Relaxed structures: Y4P3Bi

Hydrostatic pressure was applied to Y4P3Bi. The atoms and the lattice relaxed at each pressure.

Y4P3Bi (Pm-3m), relaxed in SOGGA (VASP):
{"group": "Pm-3m", "cell": {"a": 5.757}, "sites": [["Bi", "1b", 0.5, 0.5, 0.5], ["P", "3d", 0, 0, 0.5], ["Y", "1a", 0, 0, 0], ["Y", "3c", 0, 0.5, 0.5]]}

Y4P3Bi (Pm-3m), relaxed in MS2 (VASP):
{"group": "Pm-3m", "cell": {"a": 5.832}, "sites": [["Bi", "1b", 0.5, 0.5, 0.5], ["P", "3d", 0, 0, 0.5], ["Y", "1a", 0, 0, 0], ["Y", "3c", 0, 0.5, 0.5]]}

Y4P3Bi (Pm-3m), at 0.5 GPa, relaxed in r2SCAN (VASP):
{"group": "Pm-3m", "cell": {"a": 5.845}, "sites": [["Bi", "1b", 0.5, 0.5, 0.5], ["P", "3d", 0, 0, 0.5], ["Y", "1a", 0, 0, 0], ["Y", "3c", 0, 0.5, 0.5]]}

Y4P3Bi (Pm-3m), at 0.5 GPa, relaxed in PBEsol (VASP):
{"group": "Pm-3m", "cell": {"a": 5.766}, "sites": [["Bi", "1b", 0.5, 0.5, 0.5], ["P", "3d", 0, 0, 0.5], ["Y", "1a", 0, 0, 0], ["Y", "3c", 0, 0.5, 0.5]]}

Y4P3Bi (Pm-3m), at 0.5 GPa, relaxed in SOGGA (VASP):
{"group": "Pm-3m", "cell": {"a": 5.746}, "sites": [["Bi", "1b", 0.5, 0.5, 0.5], ["P", "3d", 0, 0, 0.5], ["Y", "1a", 0, 0, 0], ["Y", "3c", 0, 0.5, 0.5]]}

Y4P3Bi (Pm-3m), at 0.5 GPa, relaxed in HSE06 (VASP):
{"group": "Pm-3m", "cell": {"a": 5.825}, "sites": [["Bi", "1b", 0.5, 0.5, 0.5], ["P", "3d", 0, 0, 0.5], ["Y", "1a", 0, 0, 0], ["Y", "3c", 0, 0.5, 0.5]]}

Y4P3Bi (Pm-3m), at 0.5 GPa, relaxed in LDA (SIESTA):
{"group": "Pm-3m", "cell": {"a": 5.726}, "sites": [["Bi", "1b", 0.5, 0.5, 0.5], ["P", "3d", 0, 0, 0.5], ["Y", "1a", 0, 0, 0], ["Y", "3c", 0, 0.5, 0.5]]}

Y4P3Bi (Pm-3m), at 1 GPa, relaxed in r2SCAN (VASP):
{"group": "Pm-3m", "cell": {"a": 5.833}, "sites": [["Bi", "1b", 0.5, 0.5, 0.5], ["P", "3d", 0, 0, 0.5], ["Y", "1a", 0, 0, 0], ["Y", "3c", 0, 0.5, 0.5]]}

Y4P3Bi (Pm-3m), at 1 GPa, relaxed in PBEsol (VASP):
{"group": "Pm-3m", "cell": {"a": 5.754}, "sites": [["Bi", "1b", 0.5, 0.5, 0.5], ["P", "3d", 0, 0, 0.5], ["Y", "1a", 0, 0, 0], ["Y", "3c", 0, 0.5, 0.5]]}

Y4P3Bi (Pm-3m), at 1 GPa, relaxed in SOGGA (VASP):
{"group": "Pm-3m", "cell": {"a": 5.734}, "sites": [["Bi", "1b", 0.5, 0.5, 0.5], ["P", "3d", 0, 0, 0.5], ["Y", "1a", 0, 0, 0], ["Y", "3c", 0, 0.5, 0.5]]}

Y4P3Bi (Pm-3m), at 1 GPa, relaxed in HSE06 (VASP):
{"group": "Pm-3m", "cell": {"a": 5.814}, "sites": [["Bi", "1b", 0.5, 0.5, 0.5], ["P", "3d", 0, 0, 0.5], ["Y", "1a", 0, 0, 0], ["Y", "3c", 0, 0.5, 0.5]]}

Y4P3Bi (Pm-3m), at 1 GPa, relaxed in LDA (SIESTA):
{"group": "Pm-3m", "cell": {"a": 5.716}, "sites": [["Bi", "1b", 0.5, 0.5, 0.5], ["P", "3d", 0, 0, 0.5], ["Y", "1a", 0, 0, 0], ["Y", "3c", 0, 0.5, 0.5]]}

Y4P3Bi (Pm-3m), at 2 GPa, relaxed in r2SCAN (VASP):
{"group": "Pm-3m", "cell": {"a": 5.811}, "sites": [["Bi", "1b", 0.5, 0.5, 0.5], ["P", "3d", 0, 0, 0.5], ["Y", "1a", 0, 0, 0], ["Y", "3c", 0, 0.5, 0.5]]}

Y4P3Bi (Pm-3m), at 2 GPa, relaxed in PBEsol (VASP):
{"group": "Pm-3m", "cell": {"a": 5.732}, "sites": [["Bi", "1b", 0.5, 0.5, 0.5], ["P", "3d", 0, 0, 0.5], ["Y", "1a", 0, 0, 0], ["Y", "3c", 0, 0.5, 0.5]]}

Y4P3Bi (Pm-3m), at 2 GPa, relaxed in LDA (GPAW):
{"group": "Pm-3m", "cell": {"a": 5.683}, "sites": [["Bi", "1b", 0.5, 0.5, 0.5], ["P", "3d", 0, 0, 0.5], ["Y", "1a", 0, 0, 0], ["Y", "3c", 0, 0.5, 0.5]]}

Y4P3Bi (Pm-3m), at 2 GPa, relaxed in SOGGA (VASP):
{"group": "Pm-3m", "cell": {"a": 5.713}, "sites": [["Bi", "1b", 0.5, 0.5, 0.5], ["P", "3d", 0, 0, 0.5], ["Y", "1a", 0, 0, 0], ["Y", "3c", 0, 0.5, 0.5]]}

Y4P3Bi (Pm-3m), at 2 GPa, relaxed in MS2 (VASP):
{"group": "Pm-3m", "cell": {"a": 5.786}, "sites": [["Bi", "1b", 0.5, 0.5, 0.5], ["P", "3d", 0, 0, 0.5], ["Y", "1a", 0, 0, 0], ["Y", "3c", 0, 0.5, 0.5]]}

Y4P3Bi (Pm-3m), at 2 GPa, relaxed in HSE06 (VASP):
{"group": "Pm-3m", "cell": {"a": 5.791}, "sites": [["Bi", "1b", 0.5, 0.5, 0.5], ["P", "3d", 0, 0, 0.5], ["Y", "1a", 0, 0, 0], ["Y", "3c", 0, 0.5, 0.5]]}
